Orthorhombic Co4CP from first principles

Co4CP was built from Co2N (Pnnm) by replacing 50% of the N by C in an ordered pattern, then replacing N by P.

How was it computed?
The geometry is from PBEsol (VASP, 520 eV cutoff) under symmetry constraints. Single-point runs followed with r2SCAN (VASP). Values from the machine-learned potential PET-OMat-S follow a separate relaxation.

Computing times, on virtual CPUs of a shared Intel Xeon server
Method | k-points | One run
PBEsol (VASP) | 8×8×8 | not given
r2SCAN (VASP) | 8×8×8 | not given
HSE06 (VASP) | 4×4×4 | not given
PET-OMat-S | n/a | under 1 s on 1 CPU
PBEsol+DMFT (w2dynamics) | 8×8×8 | 8.8 min on 8 CPUs
One run is the wall time to compute the 12-atom cell from scratch, at fixed geometry with those k-points, plus any analysis of its bands, orbitals and charges, which differs between methods. DMFT's k-points and times are for primitive cells, which can have fewer atoms, and one run covers its bands and all the iterations of its loop.

The cell's proportions changed by 39% as it relaxed. A machine-learned potential finds that this structure, once disturbed, distorts and gains at least 53 meV per atom. The properties listed below are for a state with no moment on Co. The formation energy's elemental references include diamond-cubic C and orthorhombic P. The density of states is a broadened average over interpolated bands, and can be 20% or more from the value at the Fermi level itself.

Where are the atoms?
The crystal is orthorhombic (Fddd). Its primitive cell in POSCAR format:
Co4CP
1.0
-4.9231 0 -3.2715
4.9231 0 -3.2715
0 -3.6838 -3.2715
C P Co
2 2 8
Direct
0 0 0
0.75 0.25 0.5
0.5 0.5 0
0.25 0.75 0.5
0.1045 0.356 0.4833
0.644 0.8955 0.5167
0.8394 0.5878 0.5167
0.4122 0.1607 0.4833
0.3378 0.0894 0.0167
0.9107 0.6622 0.9833
0.106 0.3545 0.9833
0.6455 0.894 0.0167

What does the calculation predict?
Property | PBEsol | PET-OMat-S | r2SCAN
Formation energy (eV/atom) | −0.195 | −0.144 | n/a
Volume per atom (Å³) | 9.89 | 10.28 | n/a
Density of states within 0.4 eV of E_F (states/eV per atom) | 0.88 | n/a | 0.72

It has no band gap in PBEsol, and the states at the Fermi level are mainly Co d. Dynamical mean-field theory (PBEsol+DMFT in w2dynamics; U = 8.1 eV and J = 0.88 eV on Co d; a static U of 2 eV on P p) describes the paramagnet at 600 K. Such results depend on U and J, and some true Mott insulators stay metals. The paramagnet is a Fermi liquid. It has a mass enhancement of 1.4 and no large unscreened d moment.

What is known of its stability?
At 0 K, PET-OMat-S finds it unstable, with imaginary vibration at the zone centre (down to 225i cm⁻¹).